Relaxed structures from a DFT study of W on Hf's site in HfZrO4 (Cmmm)

They can include metastable forms and reference structures, such as a clean host or a free molecule. Learned potentials proposed many of the starting structures, and made any amorphous part.

A periodic cell (Hf11O48WZr12, charge +1, net moment 1 μB), relaxed in DD-RSH-CAM:
72
Lattice="6.855 -6.8707 0 -6.855 -6.8707 0 0 0 -9.7154" pbc="T T T"
Hf -3.426 -10.305 -9.712
O -1.328 -10.29 -9.712
O 1.331 -10.291 -9.712
O -4.922 -6.87 -9.71
O -2.135 -6.87 -9.712
Hf 0.001 -6.871 -9.71
O 2.138 -6.87 -9.713
O 4.925 -6.87 -9.712
Hf -3.426 -3.434 -9.712
O -1.328 -3.449 -9.712
O 1.331 -3.449 -9.712
O 0.001 -12.45 -8.163
O 0.001 -1.289 -8.164
Zr 0.001 -10.302 -8.103
O -3.443 -8.97 -8.097
O 3.445 -8.97 -8.097
O 0.002 -8.195 -8.096
Zr -3.423 -6.869 -8.069
Zr 3.423 -6.87 -8.069
O 0.001 -5.545 -8.096
O -3.443 -4.769 -8.097
O 3.445 -4.769 -8.097
Zr 0.001 -3.439 -8.102
Hf -3.426 -10.305 -6.475
O -1.325 -10.32 -6.48
O 1.327 -10.32 -6.48
Hf -6.854 -6.869 -6.481
O -4.764 -6.87 -6.474
O -2.109 -6.87 -6.488
Hf 0.001 -6.87 -6.476
O 2.112 -6.87 -6.487
O 4.766 -6.87 -6.474
Hf -3.426 -3.435 -6.475
O -1.325 -3.418 -6.48
O 1.327 -3.419 -6.48
O 0.001 -12.424 -4.855
Zr 0.001 -10.307 -4.856
O -3.416 -8.976 -4.854
O 3.418 -8.976 -4.854
O 0.001 -8.194 -4.854
Zr -3.439 -6.87 -4.856
Zr 3.441 -6.87 -4.853
O 0.001 -5.546 -4.854
O -3.416 -4.763 -4.854
O 3.419 -4.763 -4.854
Zr 0.001 -3.432 -4.854
O 0.001 -1.316 -4.854
Hf -3.426 -10.305 -3.234
O -1.324 -10.321 -3.229
O 1.327 -10.321 -3.229
Hf -6.853 -6.87 -3.233
O -4.763 -6.87 -3.236
O -2.11 -6.87 -3.221
Hf 0.002 -6.87 -3.234
O 2.112 -6.87 -3.221
O 4.766 -6.87 -3.235
Hf -3.426 -3.434 -3.234
O -1.325 -3.418 -3.229
O 1.327 -3.419 -3.229
Zr 0.001 -10.297 -1.607
O -3.443 -8.97 -1.612
O 3.445 -8.97 -1.611
O 0.001 -8.195 -1.613
Zr -3.42 -6.87 -1.639
Zr 3.425 -6.87 -1.639
O 0.001 -5.544 -1.613
O -3.442 -4.769 -1.612
O 3.445 -4.77 -1.611
Zr 0.001 -3.444 -1.607
O 0.001 -12.452 -1.545
O 0.002 -1.287 -1.544
W -6.854 -6.87 -0.001

A periodic cell (Hf11O48WZr12, net moment 2 μB), relaxed in DD-RSH-CAM:
72
Lattice="6.855 -6.8707 0 -6.855 -6.8707 0 0 0 -9.7154" pbc="T T T"
O -1.328 -10.301 -9.714
O 1.33 -10.302 -9.713
O 0.001 -1.289 -8.156
O 0.001 -12.41 -8.093
Zr 0 -10.322 -8.092
O -3.434 -8.977 -8.099
O 3.437 -8.977 -8.099
O 0 -8.198 -8.099
Zr -3.444 -6.869 -8.097
Zr 3.446 -6.87 -8.093
O 0 -5.541 -8.099
O -3.431 -4.762 -8.096
O 3.434 -4.763 -8.096
Zr 0 -3.429 -8.109
Hf 0.002 -13.724 -6.493
Hf -3.427 -10.305 -6.478
O -1.33 -10.308 -6.471
O 1.332 -10.308 -6.472
Hf 3.428 -10.304 -6.477
O -4.757 -6.877 -6.475
O -2.105 -6.87 -6.486
Hf 0 -6.875 -6.481
O 2.104 -6.87 -6.488
O 4.761 -6.876 -6.475
O -1.325 -3.419 -6.487
O 1.327 -3.42 -6.487
O 0.001 -12.42 -4.853
Zr 0.001 -10.314 -4.854
O -3.421 -8.98 -4.856
O 3.422 -8.979 -4.855
O 0.001 -8.199 -4.855
Zr -3.423 -6.872 -4.855
Zr 3.425 -6.872 -4.86
O 0.001 -5.545 -4.861
O -3.42 -4.765 -4.861
O 3.422 -4.765 -4.86
Zr 0 -3.431 -4.861
O 0.001 -1.324 -4.863
O -1.326 -10.324 -3.229
O 1.328 -10.325 -3.229
O -4.759 -6.868 -3.241
O -2.102 -6.875 -3.228
Hf 0.001 -6.869 -3.235
O 2.106 -6.874 -3.23
O 4.759 -6.868 -3.242
Hf -3.426 -3.441 -3.238
O -1.33 -3.436 -3.244
O 1.332 -3.436 -3.244
Hf 3.429 -3.439 -3.238
Hf 0 -0.02 -3.222
O 0.001 -12.455 -1.56
Zr 0.002 -10.315 -1.609
O -3.432 -8.982 -1.62
O 3.433 -8.982 -1.621
O 0.002 -8.203 -1.617
Zr -3.445 -6.874 -1.623
Zr 3.446 -6.875 -1.619
O 0.002 -5.546 -1.617
O -3.435 -4.767 -1.617
O 3.436 -4.767 -1.617
Zr 0.001 -3.423 -1.623
O 0.001 -1.335 -1.623
O -4.82 -6.872 0
O -2.118 -6.872 -0.002
Hf 0.001 -6.872 0
O 2.12 -6.872 0.001
O 4.822 -6.873 0
Hf -3.427 -3.437 -0.001
O -1.329 -3.442 -0.003
O 1.331 -3.442 -0.003
Hf 3.429 -3.437 0
W 0.001 -0.001 -0.001

A periodic cell (Hf11O48WZr12, charge -1, net moment 3 μB), relaxed in DD-RSH-CAM:
72
Lattice="6.855 -6.8707 0 -6.855 -6.8707 0 0 0 -9.7154" pbc="T T T"
O 2.103 -6.872 -9.714
O -0.001 -12.389 -8.061
Zr 0 -10.337 -8.101
O -3.427 -8.985 -8.094
O 3.431 -8.984 -8.095
O -0.001 -8.199 -8.097
Zr -3.45 -6.872 -8.107
Zr 3.455 -6.872 -8.103
O -0.001 -5.545 -8.097
O -3.427 -4.759 -8.094
O 3.431 -4.76 -8.095
Zr -0.001 -3.407 -8.1
O 0 -1.355 -8.061
O -1.332 -10.3 -6.473
O 1.334 -10.3 -6.473
O -4.75 -6.872 -6.472
O -2.098 -6.872 -6.476
Hf 0.001 -6.872 -6.483
O 2.098 -6.872 -6.478
O 4.754 -6.872 -6.471
Hf -3.427 -3.436 -6.477
O -1.332 -3.444 -6.473
O 1.334 -3.444 -6.473
Hf 3.428 -3.437 -6.476
Hf 0.002 -0.001 -6.508
O 0.001 -12.415 -4.858
Zr 0.001 -10.317 -4.858
O -3.431 -8.98 -4.858
O 3.432 -8.98 -4.858
O 0.001 -8.2 -4.858
Zr -3.414 -6.872 -4.856
Zr 3.416 -6.872 -4.859
O 0.001 -5.544 -4.858
O -3.431 -4.764 -4.859
O 3.432 -4.764 -4.858
Zr 0.001 -3.428 -4.858
O 0.001 -1.329 -4.858
O -1.332 -10.3 -3.243
O 1.334 -10.3 -3.244
O -4.753 -6.872 -3.244
O -2.096 -6.872 -3.238
Hf 0.001 -6.872 -3.233
O 2.099 -6.872 -3.24
O 4.753 -6.872 -3.244
Hf -3.426 -3.437 -3.239
O -1.332 -3.444 -3.243
O 1.334 -3.444 -3.244
Hf 3.429 -3.436 -3.239
Hf -0.001 -0.001 -3.208
O 0.002 -12.389 -1.655
O 0.002 -1.355 -1.655
Zr 0.002 -10.337 -1.616
O -3.429 -8.984 -1.622
O 3.429 -8.984 -1.622
O 0.002 -8.199 -1.62
Zr -3.453 -6.872 -1.613
Zr 3.451 -6.872 -1.609
O 0.003 -5.545 -1.619
O -3.429 -4.76 -1.621
O 3.428 -4.76 -1.622
Zr 0.002 -3.407 -1.616
O -1.333 -10.299 -0.001
O 1.335 -10.299 0.001
O -4.731 -6.872 0.001
O -2.101 -6.872 -0.002
Hf 0.001 -6.872 -0.001
O 4.733 -6.872 -0.002
Hf -3.427 -3.437 -0.001
O -1.333 -3.445 -0.001
O 1.335 -3.445 0.001
Hf 3.429 -3.437 -0.001
W 0.001 -0.001 0

A periodic cell (Hf11O48WZr12, charge -2, net moment 2 μB), relaxed in HSE06:
72
Lattice="6.855 -6.8707 0 -6.855 -6.8707 0 0 0 -9.7154" pbc="T T T"
W -6.846 -6.872 -9.708
O -4.732 -6.872 -9.713
Hf 0.001 -6.872 -9.711
O 0.023 -12.379 -8.068
Zr 0 -10.33 -8.1
O -3.428 -8.98 -8.094
O 3.436 -8.992 -8.096
O -0.016 -8.208 -8.095
Zr -3.442 -6.872 -8.104
Zr 3.472 -6.872 -8.119
O -0.016 -5.536 -8.095
O -3.428 -4.764 -8.094
O 3.436 -4.752 -8.096
Zr 0 -3.414 -8.1
O 0.022 -1.365 -8.068
O -1.337 -10.307 -6.473
O 1.339 -10.291 -6.475
O -4.748 -6.872 -6.473
O -2.102 -6.872 -6.471
Hf 0.006 -6.872 -6.486
Hf 6.844 -6.872 -6.515
O 1.339 -3.453 -6.475
Hf -3.425 -3.435 -6.478
O -1.337 -3.437 -6.473
Hf 3.429 -3.438 -6.478
O 2.046 -6.872 -6.414
O 4.815 -6.872 -6.383
O 0.032 -12.404 -4.854
Zr 0.001 -10.32 -4.859
O -3.434 -8.979 -4.857
O 3.429 -8.992 -4.86
O -0.027 -8.209 -4.856
Zr -3.425 -6.872 -4.854
Zr 3.412 -6.872 -4.88
O -0.027 -5.535 -4.856
O -3.434 -4.765 -4.857
O 3.429 -4.752 -4.86
Zr 0.001 -3.425 -4.859
O 0.032 -1.34 -4.854
O -1.337 -10.314 -3.243
O 1.335 -10.289 -3.241
Hf 3.427 -10.3 -3.238
O -4.756 -6.872 -3.238
O -2.096 -6.872 -3.24
Hf 0.015 -6.872 -3.234
O 2.075 -6.872 -3.247
O 4.771 -6.872 -3.243
Hf 6.828 -6.872 -3.212
O 1.335 -3.455 -3.241
O -1.337 -3.43 -3.243
Hf 3.427 -3.445 -3.238
O 0.029 -12.388 -1.645
Zr -0.001 -10.33 -1.615
O -3.431 -8.98 -1.623
O 3.423 -8.999 -1.62
O -0.028 -8.206 -1.622
Zr -3.449 -6.872 -1.611
Zr 3.444 -6.872 -1.57
O -0.029 -5.538 -1.622
O -3.431 -4.764 -1.623
O 3.423 -4.745 -1.62
Zr -0.001 -3.414 -1.615
O 0.029 -1.356 -1.645
O 2.039 -6.872 -0.069
O 4.821 -6.872 -0.11
O -1.337 -10.303 0
O 1.339 -10.294 0.001
O -2.104 -6.872 -0.001
Hf -3.425 -3.436 -0.001
O -1.337 -3.441 0
O 1.339 -3.45 0.001
Hf 3.43 -3.438 -0.001

A periodic cell (Hf11O48WZr12, charge -2, net moment 2 μB), relaxed in DD-RSH-CAM:
72
Lattice="6.855 -6.8707 0 -6.855 -6.8707 0 0 0 -9.7154" pbc="T T T"
W -6.848 -6.872 -9.714
O -4.722 -6.872 -9.711
O 0.023 -12.379 -8.058
Zr 0.003 -10.329 -8.1
O -3.428 -8.982 -8.093
O 3.44 -9 -8.097
O -0.015 -8.201 -8.096
Zr -3.441 -6.872 -8.103
Zr 3.474 -6.872 -8.117
O -0.015 -5.543 -8.096
O -3.428 -4.762 -8.093
O 3.44 -4.744 -8.097
Zr 0.003 -3.415 -8.1
O 0.023 -1.365 -8.058
O -1.331 -10.304 -6.472
O 1.334 -10.29 -6.473
O -4.744 -6.872 -6.472
O -2.104 -6.872 -6.472
Hf 0.013 -6.872 -6.479
Hf 6.838 -6.872 -6.509
O 1.334 -3.454 -6.473
Hf -3.426 -3.434 -6.478
O -1.331 -3.44 -6.472
Hf 3.429 -3.44 -6.478
O 2.051 -6.872 -6.405
O 4.811 -6.872 -6.37
O 0.031 -12.401 -4.85
Zr 0.002 -10.319 -4.856
O -3.433 -8.981 -4.859
O 3.428 -8.996 -4.857
O -0.027 -8.208 -4.853
Zr -3.428 -6.872 -4.857
Zr 3.408 -6.872 -4.881
O -0.027 -5.536 -4.853
O -3.433 -4.763 -4.859
O 3.428 -4.748 -4.857
Zr 0.002 -3.425 -4.856
O 0.031 -1.343 -4.85
O -1.334 -10.311 -3.242
O 1.332 -10.292 -3.241
Hf 3.427 -10.303 -3.238
O -4.75 -6.872 -3.24
O -2.102 -6.872 -3.24
Hf 0.007 -6.872 -3.235
O 2.08 -6.872 -3.248
O 4.763 -6.872 -3.245
Hf 6.827 -6.872 -3.215
O 1.332 -3.452 -3.241
O -1.334 -3.433 -3.242
Hf 3.427 -3.441 -3.238
O 0.024 -12.387 -1.654
O 0.024 -1.357 -1.654
Zr 0.001 -10.335 -1.617
O -3.428 -8.982 -1.622
O 3.422 -9.003 -1.623
O -0.027 -8.207 -1.625
Zr -3.456 -6.872 -1.61
Zr 3.438 -6.872 -1.575
O -0.027 -5.537 -1.625
O -3.428 -4.762 -1.622
O 3.422 -4.741 -1.623
Zr 0.001 -3.409 -1.617
O 2.045 -6.872 -0.078
O 4.809 -6.872 -0.125
O -1.332 -10.302 -0.001
O 1.333 -10.294 0
O -2.106 -6.872 0
Hf 0.008 -6.872 -0.004
O 1.333 -3.45 0
Hf -3.426 -3.436 -0.002
O -1.332 -3.442 -0.001
Hf 3.429 -3.437 -0.002
